Relaxed structures: CaCuN

In CaCuN, every Cu atom was replaced by Ag or Au. Each began in the structure of CaCuN, and the atoms and the lattice relaxed within its symmetry.

CaAgN (P42/mmc), unstable to distortion according to a learned potential, relaxed in r2SCAN (VASP):
{"group": "P4_2/mmc", "cell": {"a": 4.009, "c": 6.537}, "sites": [["Ag", "2b", 0.5, 0.5, 0], ["Ca", "2e", 0, 0, 0.25], ["N", "2c", 0, 0.5, 0]]}

CaAgN (P42/mmc), unstable to distortion according to a learned potential, relaxed in PBEsol (VASP):
{"group": "P4_2/mmc", "cell": {"a": 3.969, "c": 6.484}, "sites": [["Ag", "2b", 0.5, 0.5, 0], ["Ca", "2e", 0, 0, 0.25], ["N", "2c", 0, 0.5, 0]]}

CaAuN (P42/mmc), unstable to distortion according to a learned potential, relaxed in PBEsol (VASP):
{"group": "P4_2/mmc", "cell": {"a": 3.935, "c": 6.618}, "sites": [["Au", "2b", 0.5, 0.5, 0], ["Ca", "2e", 0, 0, 0.25], ["N", "2c", 0, 0.5, 0]]}
